Relaxed structures: CoNiIn

In CoNiIn, every In atom was replaced by Si or Sn. Each began in the structure of CoNiIn, and the atoms and the lattice relaxed within its symmetry.

CoNiIn (P3m1), spin-polarized, relaxed in PBE (SIESTA):
{"group": "P3m1", "cell": {"a": 4.29, "c": 5.324}, "sites": [["Co", "1b", "1/3", "2/3", 0.4979], ["Co", "1c", "2/3", "1/3", 0.8394], ["In", "1a", 0, 0, 0.6839], ["In", "1c", "2/3", "1/3", 0.3174], ["Ni", "1a", 0, 0, 0.1645], ["Ni", "1b", "1/3", "2/3", 0.9969]]}

CoNiSi (P3m1), unstable to distortion according to a learned potential, relaxed in PBE (SIESTA):
{"group": "P3m1", "cell": {"a": 3.908, "c": 4.95}, "sites": [["Co", "1b", "1/3", "2/3", 0.4997], ["Co", "1c", "2/3", "1/3", 0.7681], ["Ni", "1a", 0, 0, 0.2306], ["Ni", "1b", "1/3", "2/3", 0.9992], ["Si", "1a", 0, 0, 0.7257], ["Si", "1c", "2/3", "1/3", 0.2766]]}

CoNiSn (P3m1), spin-polarized, relaxed in PBE (SIESTA) (doubtful):
{"group": "P3m1", "cell": {"a": 4.297, "c": 5.303}, "sites": [["Co", "1b", "1/3", "2/3", 0.5011], ["Co", "1c", "2/3", "1/3", 0.7899], ["Ni", "1a", 0, 0, 0.2086], ["Ni", "1b", "1/3", "2/3", 0], ["Sn", "1a", 0, 0, 0.7182], ["Sn", "1c", "2/3", "1/3", 0.2821]]}
